Relaxed structures: MgZnSe2

Biaxial strain was applied to MgZnSe2 in the (0001) plane. Positive strain is tensile. The atoms and the rest of the lattice relaxed, so that the only stress is the imposed one.

MgZnSe2 (P3m1), +0.8% biaxial strain in the (0001) plane, relaxed in PBE (VASP):
{"group": "P3m1", "cell": {"a": 4.18, "c": 6.748}, "sites": [["Mg", "1a", 0, 0, 0.5001], ["Se", "1a", 0, 0, 0.8869], ["Se", "1c", "2/3", "1/3", 0.3712], ["Zn", "1c", "2/3", "1/3", 0.0025]]}

MgZnSe2 (P3m1), +1.6% biaxial strain in the (0001) plane, relaxed in PBE (VASP):
{"group": "P3m1", "cell": {"a": 4.213, "c": 6.709}, "sites": [["Mg", "1a", 0, 0, 0.4985], ["Se", "1a", 0, 0, 0.8878], ["Se", "1c", "2/3", "1/3", 0.3727], ["Zn", "1c", "2/3", "1/3", 0.0016]]}

MgZnSe2 (P3m1), +2.4% biaxial strain in the (0001) plane, relaxed in PBE (VASP):
{"group": "P3m1", "cell": {"a": 4.246, "c": 6.671}, "sites": [["Mg", "1a", 0, 0, 0.497], ["Se", "1a", 0, 0, 0.8886], ["Se", "1c", "2/3", "1/3", 0.3742], ["Zn", "1c", "2/3", "1/3", 0.0009]]}

MgZnSe2 (P3m1), +2.4% biaxial strain in the (0001) plane, other dimensions held, relaxed in PBE (VASP):
{"group": "P3m1", "cell": {"a": 4.246, "c": 6.787}, "sites": [["Mg", "1a", 0, 0, 0.4986], ["Se", "1a", 0, 0, 0.8873], ["Se", "1c", "2/3", "1/3", 0.3721], ["Zn", "1c", "2/3", "1/3", 0.0025]]}
